Relaxed structures: Nb5Si3

In Nb5Si3, one Si atom in 12 (site 2 of 3) was replaced by Li, Mn or Au. All runs used one cell of 32 atoms, in which the atoms and the lattice relaxed.

Li substituting for Si (site 2 of 3) in Nb5Si3 (Fmmm), 1 in 12, relaxed in r2SCAN:
{"group": "Amm2", "cell": {"a": 9.303, "b": 11.88, "c": 9.313}, "sites": [["Li", "2b", 0.5, 0, 0.8774], ["Nb", "4c", 0.2498, 0, 0.0003], ["Nb", "4c", 0.2506, 0, 0.4994], ["Nb", "4d", 0, 0.1485, 0.9161], ["Nb", "4d", 0, 0.1488, 0.5832], ["Nb", "4e", 0.5, 0.1479, 0.4171], ["Nb", "4e", 0.5, 0.1501, 0.0847], ["Nb", "8f", 0.1666, 0.1487, 0.2504], ["Nb", "8f", 0.3321, 0.1505, 0.7488], ["Si", "2a", 0, 0, 0.1211], ["Si", "2a", 0, 0, 0.3784], ["Si", "2b", 0.5, 0, 0.6296], ["Si", "4c", 0.1304, 0, 0.7502], ["Si", "4c", 0.3719, 0, 0.2482], ["Si", "8f", 0.2511, 0.2489, 0.9994]]}

Li substituting for Si (site 2 of 3) in Nb5Si3 (Fmmm), 1 in 12, relaxed in PBEsol:
{"group": "Amm2", "cell": {"a": 9.248, "b": 11.798, "c": 9.26}, "sites": [["Li", "2b", 0.5, 0, 0.8777], ["Nb", "4c", 0.2502, 0, 0.0001], ["Nb", "4c", 0.2507, 0, 0.4994], ["Nb", "4d", 0, 0.1489, 0.9156], ["Nb", "4d", 0, 0.1493, 0.5837], ["Nb", "4e", 0.5, 0.1484, 0.4168], ["Nb", "4e", 0.5, 0.1505, 0.085], ["Nb", "8f", 0.1661, 0.1492, 0.2504], ["Nb", "8f", 0.3326, 0.1511, 0.7491], ["Si", "2a", 0, 0, 0.1201], ["Si", "2a", 0, 0, 0.3792], ["Si", "2b", 0.5, 0, 0.629], ["Si", "4c", 0.1311, 0, 0.7501], ["Si", "4c", 0.3712, 0, 0.2481], ["Si", "8f", 0.2511, 0.249, 0.9995]]}

Li substituting for Si (site 2 of 3) in Nb5Si3 (Fmmm), 1 in 12, relaxed in r2SCAN+rVV10:
{"group": "Amm2", "cell": {"a": 9.285, "b": 11.855, "c": 9.296}, "sites": [["Li", "2b", 0.5, 0, 0.8775], ["Nb", "4c", 0.25, 0, 0.0002], ["Nb", "4c", 0.2506, 0, 0.4994], ["Nb", "4d", 0, 0.1486, 0.916], ["Nb", "4d", 0, 0.1489, 0.5833], ["Nb", "4e", 0.5, 0.1481, 0.417], ["Nb", "4e", 0.5, 0.1501, 0.0847], ["Nb", "8f", 0.1665, 0.1488, 0.2504], ["Nb", "8f", 0.3323, 0.1506, 0.749], ["Si", "2a", 0, 0, 0.121], ["Si", "2a", 0, 0, 0.3785], ["Si", "2b", 0.5, 0, 0.6295], ["Si", "4c", 0.1304, 0, 0.7502], ["Si", "4c", 0.3719, 0, 0.2482], ["Si", "8f", 0.2511, 0.249, 0.9995]]}

Li substituting for Si (site 2 of 3) in Nb5Si3 (Fmmm), 1 in 12, relaxed in HSE06:
{"group": "Amm2", "cell": {"a": 9.259, "b": 11.846, "c": 9.268}, "sites": [["Li", "2b", 0.5, 0, 0.8773], ["Nb", "4c", 0.2498, 0, 0.0003], ["Nb", "4c", 0.2507, 0, 0.4994], ["Nb", "4d", 0, 0.1486, 0.9161], ["Nb", "4d", 0, 0.1488, 0.5833], ["Nb", "4e", 0.5, 0.1478, 0.4172], ["Nb", "4e", 0.5, 0.1498, 0.0843], ["Nb", "8f", 0.1666, 0.1488, 0.2505], ["Nb", "8f", 0.3321, 0.1505, 0.7489], ["Si", "2a", 0, 0, 0.1209], ["Si", "2a", 0, 0, 0.3787], ["Si", "2b", 0.5, 0, 0.6301], ["Si", "4c", 0.1308, 0, 0.7503], ["Si", "4c", 0.3717, 0, 0.248], ["Si", "8f", 0.2514, 0.2488, 0.9994]]}

Li substituting for Si (site 2 of 3) in Nb5Si3 (Fmmm), 1 in 12, relaxed in HISS:
{"group": "Amm2", "cell": {"a": 9.232, "b": 11.82, "c": 9.243}, "sites": [["Li", "2b", 0.5, 0, 0.8769], ["Nb", "4c", 0.2497, 0, 0.0004], ["Nb", "4c", 0.2506, 0, 0.4994], ["Nb", "4d", 0, 0.1485, 0.9162], ["Nb", "4d", 0, 0.1487, 0.5833], ["Nb", "4e", 0.5, 0.1477, 0.4172], ["Nb", "4e", 0.5, 0.1497, 0.0844], ["Nb", "8f", 0.1667, 0.1487, 0.2505], ["Nb", "8f", 0.332, 0.1504, 0.7488], ["Si", "2a", 0, 0, 0.1213], ["Si", "2a", 0, 0, 0.3784], ["Si", "2b", 0.5, 0, 0.6304], ["Si", "4c", 0.1305, 0, 0.7504], ["Si", "4c", 0.3719, 0, 0.2481], ["Si", "8f", 0.2514, 0.2487, 0.9993]]}

Mn substituting for Si (site 2 of 3) in Nb5Si3 (Fmmm), 1 in 12, spin-polarized, relaxed in r2SCAN:
{"group": "Amm2", "cell": {"a": 9.327, "b": 11.9, "c": 9.339}, "sites": [["Mn", "2b", 0.5, 0, 0.8798], ["Nb", "4c", 0.2474, 0, 0.001], ["Nb", "4c", 0.2497, 0, 0.4988], ["Nb", "4d", 0, 0.1486, 0.5829], ["Nb", "4d", 0, 0.1489, 0.9161], ["Nb", "4e", 0.5, 0.1478, 0.4175], ["Nb", "4e", 0.5, 0.1516, 0.0865], ["Nb", "8f", 0.1665, 0.1485, 0.2503], ["Nb", "8f", 0.3312, 0.1499, 0.7488], ["Si", "2a", 0, 0, 0.1211], ["Si", "2a", 0, 0, 0.3784], ["Si", "2b", 0.5, 0, 0.6248], ["Si", "4c", 0.1293, 0, 0.75], ["Si", "4c", 0.3717, 0, 0.2488], ["Si", "8f", 0.2501, 0.2494, 0.9991]]}

Mn substituting for Si (site 2 of 3) in Nb5Si3 (Fmmm), 1 in 12, spin-polarized, relaxed in PBEsol:
{"group": "Amm2", "cell": {"a": 9.258, "b": 11.819, "c": 9.27}, "sites": [["Mn", "2b", 0.5, 0, 0.8814], ["Nb", "4c", 0.2496, 0, 0.4985], ["Nb", "4c", 0.2501, 0, 0.9999], ["Nb", "4d", 0, 0.1489, 0.5831], ["Nb", "4d", 0, 0.1498, 0.9153], ["Nb", "4e", 0.5, 0.1475, 0.4176], ["Nb", "4e", 0.5, 0.1514, 0.084], ["Nb", "8f", 0.1661, 0.1488, 0.2499], ["Nb", "8f", 0.3331, 0.1494, 0.7508], ["Si", "2a", 0, 0, 0.1185], ["Si", "2a", 0, 0, 0.3781], ["Si", "2b", 0.5, 0, 0.6264], ["Si", "4c", 0.1299, 0, 0.7501], ["Si", "4c", 0.371, 0, 0.2488], ["Si", "8f", 0.2499, 0.2497, 0.4995]]}

Mn substituting for Si (site 2 of 3) in Nb5Si3 (Fmmm), 1 in 12, spin-polarized, relaxed in r2SCAN+rVV10:
{"group": "Amm2", "cell": {"a": 9.309, "b": 11.874, "c": 9.321}, "sites": [["Mn", "2b", 0.5, 0, 0.8798], ["Nb", "4c", 0.2476, 0, 0.001], ["Nb", "4c", 0.2497, 0, 0.4988], ["Nb", "4d", 0, 0.1487, 0.583], ["Nb", "4d", 0, 0.149, 0.916], ["Nb", "4e", 0.5, 0.1479, 0.4174], ["Nb", "4e", 0.5, 0.1517, 0.0866], ["Nb", "8f", 0.1663, 0.1486, 0.2502], ["Nb", "8f", 0.3314, 0.15, 0.7489], ["Si", "2a", 0, 0, 0.121], ["Si", "2a", 0, 0, 0.3784], ["Si", "2b", 0.5, 0, 0.6248], ["Si", "4c", 0.1294, 0, 0.75], ["Si", "4c", 0.3716, 0, 0.2488], ["Si", "8f", 0.2501, 0.2494, 0.9991]]}

Mn substituting for Si (site 2 of 3) in Nb5Si3 (Fmmm), 1 in 12, spin-polarized, relaxed in HSE06:
{"group": "Amm2", "cell": {"a": 9.297, "b": 11.865, "c": 9.305}, "sites": [["Mn", "2b", 0.5, 0, 0.8812], ["Nb", "4c", 0.2456, 0, 0.0018], ["Nb", "4c", 0.2498, 0, 0.4988], ["Nb", "4d", 0, 0.1487, 0.9163], ["Nb", "4d", 0, 0.1489, 0.5829], ["Nb", "4e", 0.5, 0.148, 0.4174], ["Nb", "4e", 0.5, 0.1529, 0.0886], ["Nb", "8f", 0.1664, 0.1487, 0.2504], ["Nb", "8f", 0.3304, 0.1506, 0.7473], ["Si", "2a", 0, 0, 0.122], ["Si", "2a", 0, 0, 0.3792], ["Si", "2b", 0.5, 0, 0.624], ["Si", "4c", 0.1298, 0, 0.7499], ["Si", "4c", 0.3713, 0, 0.2485], ["Si", "8f", 0.2501, 0.2486, 0.9986]]}

Mn substituting for Si (site 2 of 3) in Nb5Si3 (Fmmm), 1 in 12, spin-polarized, relaxed in HISS:
{"group": "Amm2", "cell": {"a": 9.275, "b": 11.841, "c": 9.285}, "sites": [["Mn", "2b", 0.5, 0, 0.881], ["Nb", "4c", 0.2453, 0, 0.0022], ["Nb", "4c", 0.2497, 0, 0.4989], ["Nb", "4d", 0, 0.1485, 0.9164], ["Nb", "4d", 0, 0.1487, 0.5829], ["Nb", "4e", 0.5, 0.148, 0.4175], ["Nb", "4e", 0.5, 0.1533, 0.0895], ["Nb", "8f", 0.1664, 0.1486, 0.2504], ["Nb", "8f", 0.33, 0.1509, 0.7467], ["Si", "2a", 0, 0, 0.1225], ["Si", "2a", 0, 0, 0.379], ["Si", "2b", 0.5, 0, 0.6239], ["Si", "4c", 0.1296, 0, 0.75], ["Si", "4c", 0.3715, 0, 0.2486], ["Si", "8f", 0.2501, 0.2484, 0.9984]]}

Au substituting for Si (site 2 of 3) in Nb5Si3 (Fmmm), 1 in 12, relaxed in r2SCAN:
{"group": "Amm2", "cell": {"a": 9.35, "b": 11.937, "c": 9.367}, "sites": [["Au", "2b", 0.5, 0, 0.88], ["Nb", "4c", 0.2448, 0, 0.003], ["Nb", "4c", 0.2495, 0, 0.4995], ["Nb", "4d", 0, 0.1479, 0.917], ["Nb", "4d", 0, 0.1488, 0.583], ["Nb", "4e", 0.5, 0.1475, 0.4188], ["Nb", "4e", 0.5, 0.1544, 0.0928], ["Nb", "8f", 0.1657, 0.1482, 0.2498], ["Nb", "8f", 0.3278, 0.1527, 0.7441], ["Si", "2a", 0, 0, 0.1225], ["Si", "2a", 0, 0, 0.3791], ["Si", "2b", 0.5, 0, 0.6227], ["Si", "4c", 0.1295, 0, 0.75], ["Si", "4c", 0.3713, 0, 0.25], ["Si", "8f", 0.2502, 0.2479, 0.9979]]}

Au substituting for Si (site 2 of 3) in Nb5Si3 (Fmmm), 1 in 12, relaxed in PBEsol:
{"group": "Amm2", "cell": {"a": 9.295, "b": 11.86, "c": 9.31}, "sites": [["Au", "2b", 0.5, 0, 0.8803], ["Nb", "4c", 0.2451, 0, 0.0027], ["Nb", "4c", 0.2495, 0, 0.4995], ["Nb", "4d", 0, 0.1483, 0.9166], ["Nb", "4d", 0, 0.1493, 0.5835], ["Nb", "4e", 0.5, 0.1481, 0.4184], ["Nb", "4e", 0.5, 0.1549, 0.0929], ["Nb", "8f", 0.1652, 0.1486, 0.2498], ["Nb", "8f", 0.3285, 0.1532, 0.7444], ["Si", "2a", 0, 0, 0.1217], ["Si", "2a", 0, 0, 0.38], ["Si", "2b", 0.5, 0, 0.6219], ["Si", "4c", 0.1302, 0, 0.75], ["Si", "4c", 0.3706, 0, 0.2499], ["Si", "8f", 0.25, 0.248, 0.998]]}

Au substituting for Si (site 2 of 3) in Nb5Si3 (Fmmm), 1 in 12, relaxed in r2SCAN+rVV10:
{"group": "Amm2", "cell": {"a": 9.332, "b": 11.912, "c": 9.348}, "sites": [["Au", "2b", 0.5, 0, 0.8801], ["Nb", "4c", 0.2449, 0, 0.0029], ["Nb", "4c", 0.2495, 0, 0.4995], ["Nb", "4d", 0, 0.148, 0.9169], ["Nb", "4d", 0, 0.1489, 0.5831], ["Nb", "4e", 0.5, 0.1477, 0.4187], ["Nb", "4e", 0.5, 0.1545, 0.0928], ["Nb", "8f", 0.1656, 0.1483, 0.2498], ["Nb", "8f", 0.3281, 0.1528, 0.7443], ["Si", "2a", 0, 0, 0.1224], ["Si", "2a", 0, 0, 0.3792], ["Si", "2b", 0.5, 0, 0.6226], ["Si", "4c", 0.1296, 0, 0.75], ["Si", "4c", 0.3713, 0, 0.2499], ["Si", "8f", 0.2502, 0.2479, 0.9979]]}

Au substituting for Si (site 2 of 3) in Nb5Si3 (Fmmm), 1 in 12, relaxed in HSE06:
{"group": "Amm2", "cell": {"a": 9.309, "b": 11.9, "c": 9.324}, "sites": [["Au", "2b", 0.5, 0, 0.88], ["Nb", "4c", 0.2446, 0, 0.0031], ["Nb", "4c", 0.2495, 0, 0.4995], ["Nb", "4d", 0, 0.1479, 0.917], ["Nb", "4d", 0, 0.1489, 0.5831], ["Nb", "4e", 0.5, 0.1474, 0.4188], ["Nb", "4e", 0.5, 0.1543, 0.0926], ["Nb", "8f", 0.1656, 0.1483, 0.2498], ["Nb", "8f", 0.3279, 0.1528, 0.7442], ["Si", "2a", 0, 0, 0.1224], ["Si", "2a", 0, 0, 0.3794], ["Si", "2b", 0.5, 0, 0.6229], ["Si", "4c", 0.1299, 0, 0.7499], ["Si", "4c", 0.371, 0, 0.2499], ["Si", "8f", 0.2505, 0.2477, 0.9978]]}

Au substituting for Si (site 2 of 3) in Nb5Si3 (Fmmm), 1 in 12, relaxed in HISS:
{"group": "Amm2", "cell": {"a": 9.282, "b": 11.872, "c": 9.3}, "sites": [["Au", "2b", 0.5, 0, 0.8796], ["Nb", "4c", 0.2445, 0, 0.0032], ["Nb", "4c", 0.2494, 0, 0.4995], ["Nb", "4d", 0, 0.1478, 0.9171], ["Nb", "4d", 0, 0.1487, 0.5829], ["Nb", "4e", 0.5, 0.1473, 0.4189], ["Nb", "4e", 0.5, 0.1541, 0.0926], ["Nb", "8f", 0.1657, 0.1482, 0.2498], ["Nb", "8f", 0.3278, 0.1527, 0.7442], ["Si", "2a", 0, 0, 0.1227], ["Si", "2a", 0, 0, 0.379], ["Si", "2b", 0.5, 0, 0.6232], ["Si", "4c", 0.1297, 0, 0.7499], ["Si", "4c", 0.3713, 0, 0.2499], ["Si", "8f", 0.2506, 0.2476, 0.9978]]}
